Relaxed structures: Ba2Au5Ga

Films of Ba2Au5Ga with (100) faces were cut to different thicknesses. Each has the bulk's composition, and bare surfaces. Indices refer to the conventional cell of the ordered crystal (I4mm). The in-plane lattice was held at the bulk's, and all atoms relaxed.

Ba2Au5Ga (I4mm), relaxed in PBEsol:
{"group": "I4mm", "cell": {"a": 6.496, "c": 9.862}, "sites": [["Au", "2a", 0, 0, 0.0738], ["Au", "8c", 0.2288, 0.2288, 0.2572], ["Ba", "4b", 0, 0.5, 0.0019], ["Ga", "2a", 0, 0, 0.8174]]}

The (100) surface of Ba2Au5Ga (I4mm), 9.8 Å film, relaxed in r2SCAN:
24
Lattice="9.8895 0 0 0 6.6174 0 0 0 22.4687" pbc="T T F"
Au 2.557 1.423 6.427
Au 2.557 5.194 6.427
Au 4.099 3.309 7.759
Ba 0.086 0 7.88
Ba 4.872 0 8.06
Ga 6.535 3.309 8.323
Au 2.353 1.846 9.443
Au 2.353 4.771 9.443
Au 7.363 1.417 9.735
Au 7.363 5.201 9.735
Ga 1.945 0 11.234
Au 9.287 0 11.234
Ba 4.783 3.309 11.234
Ba 9.802 3.309 11.234
Au 7.363 1.417 12.734
Au 7.363 5.201 12.734
Au 2.353 1.846 13.025
Au 2.353 4.771 13.025
Ga 6.535 3.309 14.146
Ba 4.872 0 14.409
Ba 0.086 0 14.589
Au 4.099 3.309 14.71
Au 2.557 1.423 16.042
Au 2.557 5.194 16.042

The (100) surface of Ba2Au5Ga (I4mm), 9.8 Å film, relaxed in PBEsol:
24
Lattice="9.8625 0 0 0 6.4957 0 0 0 22.4687" pbc="T T F"
Au 2.54 1.385 6.518
Au 2.54 5.111 6.518
Au 4.087 3.248 7.789
Ba 0.07 0 7.944
Ba 4.86 0 8.15
Ga 6.497 3.248 8.367
Au 2.335 1.812 9.444
Au 2.335 4.683 9.444
Au 7.358 1.399 9.78
Au 7.358 5.097 9.78
Ga 1.984 0 11.234
Au 9.302 0 11.234
Ba 4.752 3.248 11.234
Ba 9.804 3.248 11.234
Au 7.358 1.399 12.689
Au 7.358 5.097 12.689
Au 2.335 1.812 13.025
Au 2.335 4.683 13.025
Ga 6.497 3.248 14.101
Ba 4.86 0 14.319
Ba 0.07 0 14.525
Au 4.087 3.248 14.68
Au 2.54 1.385 15.95
Au 2.54 5.111 15.95

The (100) surface of Ba2Au5Ga (I4mm), 13.0 Å film, relaxed in r2SCAN (doubtful: the cells may differ in a second way, such as a distortion that only some of them made, so their differences needn't come from the stated change):
32
Lattice="9.8895 0 0 0 6.6174 0 0 0 25.7196" pbc="T T F"
Au 2.309 1.887 6.574
Au 2.309 4.73 6.574
Ba 4.765 0 7.694
Ba 0.084 0 7.842
Au 4.326 3.309 7.941
Ga 6.831 3.309 8.039
Au 2.452 1.838 9.515
Au 2.452 4.779 9.515
Au 7.316 1.409 9.636
Au 7.316 5.209 9.636
Ga 1.838 0 11.184
Au 9.163 0 11.219
Ba 4.996 3.309 11.229
Ba 9.764 3.309 11.17
Au 7.35 1.469 12.799
Au 7.35 5.149 12.799
Au 2.405 1.84 12.921
Au 2.405 4.777 12.921
Ba 0.051 0 14.491
Ba 4.819 0 14.55
Au 4.219 3.309 14.5
Ga 6.783 3.309 14.535
Au 2.371 1.9 16.083
Au 2.371 4.717 16.083
Au 7.397 1.47 16.205
Au 7.397 5.147 16.205
Ga 1.886 0 17.681
Au 9.271 0 17.779
Ba 5.028 3.309 17.877
Ba 9.71 3.309 18.026
Au 7.254 1.421 19.146
Au 7.254 5.196 19.146

The (100) surface of Ba2Au5Ga (I4mm), 13.0 Å film, relaxed in PBEsol (doubtful: the cells may differ in a second way, such as a distortion that only some of them made, so their differences needn't come from the stated change):
32
Lattice="9.8625 0 0 0 6.4957 0 0 0 25.7196" pbc="T T F"
Au 2.307 1.809 6.65
Au 2.307 4.687 6.65
Ba 4.774 0 7.842
Ba 0.07 0 7.957
Au 4.281 3.248 7.969
Ga 6.764 3.248 8.137
Au 2.437 1.804 9.543
Au 2.437 4.692 9.543
Au 7.301 1.397 9.743
Au 7.301 5.099 9.743
Ga 1.859 0 11.229
Au 9.181 0 11.245
Ba 4.944 3.248 11.246
Ba 9.778 3.248 11.232
Au 7.329 1.452 12.747
Au 7.329 5.044 12.747
Au 2.398 1.796 12.973
Au 2.398 4.7 12.973
Ba 0.013 0 14.473
Ba 4.847 0 14.487
Au 4.249 3.248 14.475
Ga 6.79 3.248 14.49
Au 2.37 1.851 15.977
Au 2.37 4.645 15.977
Au 7.368 1.444 16.177
Au 7.368 5.052 16.177
Ga 1.833 0 17.582
Au 9.212 0 17.751
Ba 5.002 3.248 17.762
Ba 9.706 3.248 17.878
Au 7.238 1.439 19.069
Au 7.238 5.056 19.069

The (100) surface of Ba2Au5Ga (I4mm), 16.3 Å film, relaxed in r2SCAN:
40
Lattice="9.8895 0 0 0 6.6174 0 0 0 28.9704" pbc="T T F"
Au 2.522 1.406 6.388
Au 2.522 5.211 6.388
Au 4.167 3.309 7.64
Ba 9.832 0 7.83
Ba 4.952 0 7.941
Ga 6.643 3.309 8.08
Au 2.331 1.853 9.225
Au 2.331 4.764 9.225
Au 7.344 1.534 9.727
Au 7.344 5.084 9.727
Ga 1.821 0 10.933
Au 9.155 0 11.206
Ba 4.687 3.309 11.194
Ba 0.211 3.309 11.297
Au 7.381 1.747 12.586
Au 7.381 4.87 12.586
Au 2.497 1.439 13.018
Au 2.497 5.179 13.018
Ba 5.215 0 14.485
Ba 9.657 0 14.485
Au 3.944 3.309 14.485
Ga 6.555 3.309 14.485
Au 2.497 1.439 15.953
Au 2.497 5.179 15.953
Au 7.381 1.747 16.385
Au 7.381 4.87 16.385
Ba 0.211 3.309 17.673
Au 9.155 0 17.764
Ba 4.687 3.309 17.777
Ga 1.821 0 18.038
Au 7.344 1.534 19.243
Au 7.344 5.084 19.243
Au 2.331 1.853 19.746
Au 2.331 4.764 19.746
Ga 6.643 3.309 20.89
Ba 4.952 0 21.029
Ba 9.832 0 21.141
Au 4.167 3.309 21.331
Au 2.522 1.406 22.582
Au 2.522 5.211 22.582

The (100) surface of Ba2Au5Ga (I4mm), 16.3 Å film, relaxed in PBEsol:
40
Lattice="9.8625 0 0 0 6.4957 0 0 0 28.9704" pbc="T T F"
Au 2.494 1.374 6.479
Au 2.494 5.122 6.479
Au 4.127 3.248 7.691
Ba 9.806 0 7.941
Ba 4.91 0 8.038
Ga 6.577 3.248 8.17
Au 2.322 1.824 9.287
Au 2.322 4.671 9.287
Au 7.327 1.485 9.779
Au 7.327 5.01 9.779
Ga 1.823 0 10.991
Au 9.145 0 11.25
Ba 4.695 3.248 11.236
Ba 0.223 3.248 11.358
Au 7.379 1.715 12.6
Au 7.379 4.781 12.6
Au 2.498 1.425 13.045
Au 2.498 5.07 13.045
Ba 5.214 0 14.485
Ba 9.643 0 14.485
Au 3.971 3.248 14.485
Ga 6.553 3.248 14.485
Au 2.498 1.425 15.926
Au 2.498 5.07 15.926
Au 7.379 1.715 16.371
Au 7.379 4.781 16.371
Ba 0.223 3.248 17.613
Au 9.145 0 17.721
Ba 4.695 3.248 17.735
Ga 1.823 0 17.98
Au 7.327 1.485 19.192
Au 7.327 5.01 19.192
Au 2.322 1.824 19.684
Au 2.322 4.671 19.684
Ga 6.577 3.248 20.801
Ba 4.91 0 20.932
Ba 9.806 0 21.03
Au 4.127 3.248 21.28
Au 2.494 1.374 22.492
Au 2.494 5.122 22.492
